Crystal record: V2Sn2S5Se3 (Pm)

The starting structure is that of SnS2 (P-3m1), with 3/8 of the S replaced by Se and 1/2 of the Sn replaced by V in one ordered arrangement.

rev-vdW-DF2: plane-wave DFT (VASP), gave the structure
HSE06+D3(BJ): hybrid DFT (VASP), at the rev-vdW-DF2 geometry
r2SCAN+D3(BJ): meta-GGA DFT (VASP), at the rev-vdW-DF2 geometry

Computing times, on virtual CPUs of a shared Intel Xeon server
Method | k-points | One run
rev-vdW-DF2 (VASP) | 5×10×3 | not given
r2SCAN+D3(BJ) (VASP) | 5×10×3 | not given
HLE17 (VASP) | 5×10×3 | not given
HSE06+D3(BJ) (VASP) | 3×5×2 | not given
PBEsol+DMFT (w2dynamics) | 10×6×4 | 17 min on 8 CPUs
One run is the wall time to compute the 12-atom cell from scratch, at fixed geometry with those k-points, plus any analysis of its bands, orbitals and charges, which differs between methods. DMFT's k-points and times are for primitive cells, which can have fewer atoms, and one run covers its bands and all the iterations of its loop.

The formation energy's elemental references include the S8 molecule. The density of states is a broadened average over interpolated bands, and can be 20% or more from the value at the Fermi level itself. The spins were started parallel, and another order may lie lower.

data_V2Sn2S5Se3
_symmetry_space_group_name_H-M 'Pm'
_symmetry_Int_Tables_number 6
_cell_length_a 6.439
_cell_length_b 3.498
_cell_length_c 11.422
_cell_angle_alpha 90
_cell_angle_beta 91.19
_cell_angle_gamma 90
loop_
_atom_site_label
_atom_site_fract_x
_atom_site_fract_y
_atom_site_fract_z
S1 0.1413 0.5 0.8803
S2 0.8506 0.5 0.1156
S3 0.7052 0 0.3747
S4 0.8482 0.5 0.624
S5 0.7017 0 0.8681
V1 0.001 0 0.007
V2 0.9933 0 0.5183
Se1 0.3114 0 0.1333
Se2 0.1353 0.5 0.3726
Se3 0.3076 0 0.6376
Sn1 0.5025 0.5 0.9819
Sn2 0.5021 0.5 0.4866

Property | rev-vdW-DF2 | HSE06+D3(BJ) | r2SCAN+D3(BJ)
Formation energy (eV/atom) | −0.588 | n/a | n/a
Spin moment per atom (μB) | 0.12 | 0.18 | 0.15
Volume per atom (Å³) | 21.43 | n/a | n/a
Density of states within 0.4 eV of E_F (states/eV per atom) | 0.54 | n/a | 0.44

It has no band gap in rev-vdW-DF2, and the states at the Fermi level are mainly V d. Dynamical mean-field theory (PBEsol+DMFT in w2dynamics; U = 4.9 eV and J = 0.64 eV on V d; a static U of 3 eV on S p and 3 eV on Se p) describes the paramagnet at 600 K. Such results depend on U and J, and some true Mott insulators stay metals. The paramagnet is a Fermi liquid. It has a mass enhancement of 1.6 and unscreened d moments of up to 0.8 μB.